Crystal record: Ti6Nb3Ni2Pd (Cmmm)

This crystal was modelled from Ti2NbPd (P4/mmm) by replacing 66.7% of the Pd by Ni in an ordered pattern.

Structure relaxed by r2SCAN in a DFT program. Relaxed separately: the hybrid HSEsol, PBEsol and the machine-learned potential MACE-MPA-0.

Computing times, on virtual CPUs of a shared AMD EPYC server
Method | k-points | One run
r2SCAN | 8×5×8 | 2 min on 1 CPU
PBEsol | 8×5×8 | 70 s on 1 CPU
HSEsol | 8×5×8 | 62 s on 12 CPUs
MACE-MPA-0 | n/a | under 1 s on 1 CPU
One run is the wall time to compute the 12-atom cell from scratch, at fixed geometry with those k-points, plus any analysis of its bands, orbitals and charges, which differs between methods.

The properties listed below are for a state with no moment on Ni. HSEsol tends to make a metal's bands too wide and its moments too large, so a GGA is often nearer to measurement. HSEsol is HSE06's screened hybrid on PBEsol in place of PBE. The density of states is a broadened average over interpolated bands, and can be 20% or more from the value at the Fermi level itself.

Formation energy (eV/atom): r2SCAN gives −0.210, PBEsol gives −0.232, MACE-MPA-0 gives −0.228
Volume per atom (Å³): r2SCAN gives 15.70, HSEsol gives 15.26, PBEsol gives 15.28, MACE-MPA-0 gives 15.96
Bulk modulus (GPa): PBEsol gives 156, MACE-MPA-0 gives 137
Density of states within 0.4 eV of E_F (states/eV per atom): r2SCAN gives 1.04, HSEsol gives 0.77, PBEsol gives 1.07
Shear modulus (GPa): PBEsol gives 50, MACE-MPA-0 gives 27
Debye temperature from elasticity (K): PBEsol gives 357, MACE-MPA-0 gives 265

It has no band gap in r2SCAN, and the states at the Fermi level are mainly Ti d and Nb d. It has none in HSEsol either.

At 0 K, r2SCAN finds no imaginary vibration at the zone centre. Its r2SCAN energy of mixing from Ti2NbPd and Ti2NbNi in the P4/mmm structure is +10 meV/atom.

Orthorhombic, Cmmm (No. 65), with a = 4.434 Å, b = 13.309 Å, c = 6.386 Å
Ti 8n (0, 0.3297, 0.264), 4k (0, 0, 0.258)
Nb 4i (0, 0.1658, 0), 2b (0, 1/2, 0)
Ni 4j (0, 0.1670, 1/2)
Pd 2c (0, 1/2, 1/2)